Sb4Bi3Cl3 (C2/m)

This crystal was built from Sb4As3Cl3 (C2/m; itself made from Bi2Se3 by substitution) by replacing As by Bi.

The geometry is from PBEsol (VASP, 450 eV cutoff) under symmetry constraints.

Computing times, on virtual CPUs of a shared server
Method | k-points | One run
PBEsol (VASP) | 9×6×9 | 2.9 min on 12 CPUs
One run is the wall time to compute the 10-atom cell from scratch, at fixed geometry with those k-points, plus any analysis of its bands, orbitals and charges, which differs between methods.

An atom moved by 0.8 Å as the cell relaxed, so its bonds may not be those that it was built with. The cell's proportions changed by 24% as it relaxed. A machine-learned potential finds that this structure, once disturbed, distorts and gains at least 76 meV per atom. The density of states is a broadened average over interpolated bands, and can be 20% or more from the value at the Fermi level itself.

The crystal is monoclinic, C2/m (No. 12), with a = 22.385 Å, b = 3.933 Å, c = 6.816 Å, β = 99.2°. Its sites are Cl 4i (0.3219, 0, 0.475), 2d (0, 1/2, 1/2); Bi 2a (0, 0, 0), 4i (0.2252, 0, 0.149); Sb 4i (0.6115, 0, 0.034), 4i (0.0917, 0, 0.704).

Method | Formation energy (eV/atom) | Volume per atom (Å³) | Density of states at E_F (states/eV per atom)
PBEsol | −0.165 | 29.62 | 0.36

It has no band gap in PBEsol, and the states at the Fermi level are mainly Bi p and Sb p. The machine-learned potential MACE-MPA-0 has no result, as it relaxes the crystal to another structure.